Relaxed structures: GaB5N3P3

In GaB5N3P3, every P atom was replaced by As or Sb. Each began in the structure of GaB5N3P3, and the atoms and the lattice relaxed within its symmetry.

GaB5N3As3 (P-6m2), unstable to distortion according to a learned potential, relaxed in rev-vdW-DF2 (VASP):
{"group": "P-6m2", "cell": {"a": 3.132, "c": 19.601}, "sites": [["As", "1a", 0, 0, 0], ["As", "2g", 0, 0, 0.3125], ["B", "1e", "2/3", "1/3", 0], ["B", "2g", 0, 0, 0.1691], ["B", "2i", "2/3", "1/3", 0.3367], ["Ga", "1b", 0, 0, 0.5], ["N", "1d", "1/3", "2/3", 0.5], ["N", "2h", "1/3", "2/3", 0.167]]}

GaB5N3Sb3 (P-6m2), unstable to distortion according to a learned potential, relaxed in rev-vdW-DF2 (VASP):
{"group": "P-6m2", "cell": {"a": 3.354, "c": 19.077}, "sites": [["B", "1e", "2/3", "1/3", 0], ["B", "2g", 0, 0, 0.1753], ["B", "2i", "2/3", "1/3", 0.3533], ["Ga", "1b", 0, 0, 0.5], ["N", "1d", "1/3", "2/3", 0.5], ["N", "2h", "1/3", "2/3", 0.1688], ["Sb", "1a", 0, 0, 0], ["Sb", "2g", 0, 0, 0.3099]]}

GaB5N3As3 (P-6m2), held on the lattice of GaB5N3P3, relaxed in rev-vdW-DF2 (VASP):
{"group": "P-6m2", "cell": {"a": 3.033, "c": 19.927}, "sites": [["As", "1a", 0, 0, 0], ["As", "2g", 0, 0, 0.3125], ["B", "1e", "2/3", "1/3", 0], ["B", "2g", 0, 0, 0.1693], ["B", "2i", "2/3", "1/3", 0.342], ["Ga", "1b", 0, 0, 0.5], ["N", "1d", "1/3", "2/3", 0.5], ["N", "2h", "1/3", "2/3", 0.1676]]}
